SnPbSi4C5Ge (Cm)

SnPbSi4C5Ge was built from Sn2Si4C5Ge (Cm; itself made from SiC by substitution) by replacing 50% of the Sn by Pb in an ordered pattern.

r2SCAN: meta-GGA DFT (VASP), gave the structure
PBEsol: plane-wave DFT (GPAW), relaxed for itself
PET-OMat-S: machine-learned potential, relaxed for itself

Computing times, on virtual CPUs of a shared server
Method | k-points | One run
r2SCAN (VASP) | 10×6×10 | not given
r2SCAN (GPAW) | 10×6×10 | 26 min on 8 CPUs
PBEsol (GPAW) | 10×6×10 | 6.5 min on 8 CPUs
LAK (VASP) | 10×6×10 | not given
PET-OMat-S | n/a | under 1 s on 1 CPU
One run is the wall time to compute the 12-atom cell from scratch, at fixed geometry with those k-points, plus any analysis of its bands, orbitals and charges, which differs between methods.

The density of states is a broadened average over interpolated bands, and can be 20% or more from the value at the Fermi level itself. The formation energy's elemental references include diamond-cubic C.

data_SnPbSi4C5Ge
_symmetry_space_group_name_H-M 'Cm'
_symmetry_Int_Tables_number 8
_cell_length_a 17.417
_cell_length_b 3.367
_cell_length_c 6.005
_cell_angle_alpha 90
_cell_angle_beta 109.37
_cell_angle_gamma 90
loop_
_atom_site_label
_atom_site_fract_x
_atom_site_fract_y
_atom_site_fract_z
C1 0.9965 0 0.9587
C2 0.6688 0 0.3766
C3 0.3344 0 0.6627
C4 0.5139 0 0.5621
C5 0.167 0 0.7941
Si1 0.6259 0 0.6323
Si2 0.2813 0 0.8942
Si3 0.7859 0 0.4945
Si4 0.459 0 0.7884
Ge1 0.8173 0 0.1556
Pb1 0.9692 0 0.3081
Sn1 0.1308 0 0.1227

Method | Formation energy (eV/atom) | Volume per atom (Å³) | Bulk modulus (GPa) | Density of states within 0.4 eV of E_F (states/eV per atom)
r2SCAN | 0.374 | 13.84 | n/a | 0.05
PBEsol | 0.421 | 13.75 | n/a | 0.08
PET-OMat-S | 0.414 | 14.06 | 137 | n/a

It has no band gap in r2SCAN, and the states at the Fermi level are mainly Ge p and Si p.

At 0 K, PET-OMat-S finds no imaginary vibration in a supercell of 24 atoms. In r2SCAN it is unstable against its elements.